Relaxed structures: Ni2B

Films of Ni2B were cut with (110), (111) or (311) faces. Each has the bulk's composition, and bare surfaces. The in-plane lattice was held at the bulk's, and all atoms relaxed.

Ni2B (Fm-3m), relaxed in r2SCAN+rVV10:
{"group": "Fm-3m", "cell": {"a": 4.805}, "sites": [["B", "4a", 0, 0, 0], ["Ni", "8c", 0.25, 0.25, 0.25]]}

The (110) surface of Ni2B (Fm-3m), 8.5 Å film, relaxed in r2SCAN:
15
Lattice="3.4056 0 0 0 4.8162 0 0 0 19.7948" pbc="T T F"
Ni 0 1.221 6.536
Ni 0 3.596 6.536
B 1.703 2.408 6.603
B 0 0 8.186
Ni 1.703 1.193 8.215
Ni 1.703 3.623 8.215
Ni 0 1.208 9.897
B 1.703 2.408 9.897
Ni 0 3.608 9.897
B 0 0 11.609
Ni 1.703 1.193 11.58
Ni 1.703 3.623 11.58
B 1.703 2.408 13.192
Ni 0 1.221 13.259
Ni 0 3.596 13.259

The (110) surface of Ni2B (Fm-3m), 8.5 Å film, relaxed in PBEsol:
15
Lattice="3.3974 0 0 0 4.8046 0 0 0 19.7948" pbc="T T F"
Ni 0 1.217 6.54
Ni 0 3.588 6.54
B 1.699 2.402 6.605
B 0 0 8.189
Ni 1.699 1.19 8.218
Ni 1.699 3.614 8.218
Ni 0 1.204 9.897
B 1.699 2.402 9.897
Ni 0 3.6 9.897
B 0 0 11.605
Ni 1.699 1.19 11.577
Ni 1.699 3.614 11.577
B 1.699 2.402 13.19
Ni 0 1.217 13.255
Ni 0 3.588 13.255

The (110) surface of Ni2B (Fm-3m), 8.5 Å film, relaxed in r2SCAN+rVV10:
15
Lattice="3.3976 0 0 0 4.805 0 0 0 19.7948" pbc="T T F"
Ni 0 1.216 6.538
Ni 0 3.589 6.538
B 1.699 2.402 6.602
B 0 0 8.19
Ni 1.699 1.191 8.217
Ni 1.699 3.614 8.217
Ni 0 1.205 9.897
B 1.699 2.402 9.897
Ni 0 3.6 9.897
B 0 0 11.605
Ni 1.699 1.191 11.577
Ni 1.699 3.614 11.577
B 1.699 2.402 13.193
Ni 0 1.216 13.256
Ni 0 3.589 13.256

The (111) surface of Ni2B (Fm-3m), 8.3 Å film, relaxed in r2SCAN:
9
Lattice="3.4056 0 0 -1.7028 2.9493 0 0 0 19.9349" pbc="T T F"
Ni 0 0 6.553
B 0 1.966 7.22
Ni 1.703 0.983 7.89
Ni 0 1.966 9.296
B 1.703 0.983 9.967
Ni 0 0 10.638
Ni 1.703 0.983 12.045
B 0 0 12.715
Ni 0 1.966 13.382

The (111) surface of Ni2B (Fm-3m), 8.3 Å film, relaxed in PBEsol:
9
Lattice="3.3974 0 0 -1.6987 2.9422 0 0 0 19.9349" pbc="T T F"
Ni 0 0 6.558
B 0 1.961 7.223
Ni 1.699 0.981 7.895
Ni 0 1.961 9.297
B 1.699 0.981 9.967
Ni 0 0 10.638
Ni 1.699 0.981 12.04
B 0 0 12.712
Ni 0 1.961 13.377

The (111) surface of Ni2B (Fm-3m), 8.3 Å film, relaxed in r2SCAN+rVV10:
9
Lattice="3.3976 0 0 -1.6988 2.9424 0 0 0 19.9349" pbc="T T F"
Ni 0 0 6.554
B 0 1.962 7.221
Ni 1.699 0.981 7.893
Ni 0 1.962 9.297
B 1.699 0.981 9.967
Ni 0 0 10.638
Ni 1.699 0.981 12.042
B 0 0 12.714
Ni 0 1.962 13.381

The (311) surface of Ni2B (Fm-3m), 8.7 Å film, relaxed in r2SCAN:
18
Lattice="5.8987 0 0 -0.9831 3.2606 0 0 0 20.9676" pbc="T T F"
Ni 0.139 1.82 6.691
B 1.978 2.375 7.065
Ni 3.879 2.948 7.207
Ni 2.851 0.86 7.839
B 4.864 1.466 8.237
Ni 1.018 2.085 8.822
Ni 0.008 0.002 9.366
B 1.955 0.589 9.831
Ni 3.892 1.174 10.019
Ni 2.007 2.384 10.949
B 3.944 2.968 11.137
Ni 0.976 0.294 11.601
Ni 4.881 1.472 12.146
B 1.035 2.091 12.731
Ni 3.047 2.697 13.129
Ni 2.02 0.609 13.76
B 3.921 1.182 13.902
Ni -0.139 1.737 14.276

The (311) surface of Ni2B (Fm-3m), 8.7 Å film, relaxed in PBEsol:
18
Lattice="5.8844 0 0 -0.9807 3.2528 0 0 0 20.9676" pbc="T T F"
Ni 0.142 1.817 6.698
B 1.978 2.371 7.064
Ni 3.874 2.942 7.21
Ni 2.845 0.858 7.842
B 4.856 1.464 8.242
Ni 1.02 2.082 8.826
Ni 0.009 0.003 9.367
B 1.951 0.588 9.832
Ni 3.882 1.17 10.016
Ni 2.002 2.378 10.952
B 3.933 2.96 11.136
Ni 0.972 0.293 11.6
Ni 4.864 1.467 12.142
B 1.029 2.084 12.725
Ni 3.039 2.691 13.125
Ni 2.01 0.606 13.758
B 3.906 1.178 13.904
Ni -0.142 1.731 14.27

The (311) surface of Ni2B (Fm-3m), 8.7 Å film, relaxed in r2SCAN+rVV10:
18
Lattice="5.8849 0 0 -0.9808 3.253 0 0 0 20.9676" pbc="T T F"
Ni 0.142 1.817 6.691
B 1.979 2.371 7.062
Ni 3.877 2.943 7.209
Ni 2.85 0.859 7.844
B 4.859 1.465 8.241
Ni 1.017 2.081 8.82
Ni 0.008 0.003 9.369
B 1.952 0.589 9.83
Ni 3.885 1.171 10.021
Ni 2 2.377 10.947
B 3.933 2.96 11.138
Ni 0.972 0.293 11.598
Ni 4.868 1.468 12.148
B 1.026 2.084 12.726
Ni 3.035 2.689 13.124
Ni 2.008 0.605 13.758
B 3.906 1.178 13.906
Ni -0.142 1.731 14.277
